Relaxed structures: HfTi3

Shear strain was applied to HfTi3 between [110] and [001]. The strain is the decrease of the right angle between them, in hundredths of a radian. Indices refer to the conventional cell of the ordered crystal (P4/mmm). On the cubic axes of the simpler crystal in which Ti and Hf aren't told apart, [001] is of the type <100> and [110] is of the type <100>. Only the atoms relaxed in the strained cells.

HfTi3 (P4/mmm), relaxed in PBE:
{"group": "P4/mmm", "cell": {"a": 2.998, "c": 8.316}, "sites": [["Hf", "1d", 0.5, 0.5, 0.5], ["Ti", "1c", 0.5, 0.5, 0], ["Ti", "2g", 0, 0, 0.2377]]}

HfTi3 (P4/mmm), +2.25% shear strain between [110] and [001], relaxed in PBE:
{"group": "C2/m", "cell": {"a": 4.241, "b": 4.241, "c": 8.314, "beta": 91.29}, "sites": [["Hf", "2d", 0, 0.5, 0.5], ["Ti", "2b", 0, 0.5, 0], ["Ti", "4i", 0.0009, 0, 0.2377]]}

HfTi3 (P4/mmm), +4.5% shear strain between [110] and [001], relaxed in PBE:
{"group": "C2/m", "cell": {"a": 4.242, "b": 4.241, "c": 8.316, "beta": 92.58}, "sites": [["Hf", "2d", 0, 0.5, 0.5], ["Ti", "2b", 0, 0.5, 0], ["Ti", "4i", 0.0018, 0, 0.2375]]}

HfTi3 (P4/mmm), +6.75% shear strain between [110] and [001], relaxed in PBE:
{"group": "C2/m", "cell": {"a": 4.243, "b": 4.241, "c": 8.319, "beta": 93.87}, "sites": [["Hf", "2d", 0, 0.5, 0.5], ["Ti", "2b", 0, 0.5, 0], ["Ti", "4i", 0.0028, 0, 0.2372]]}
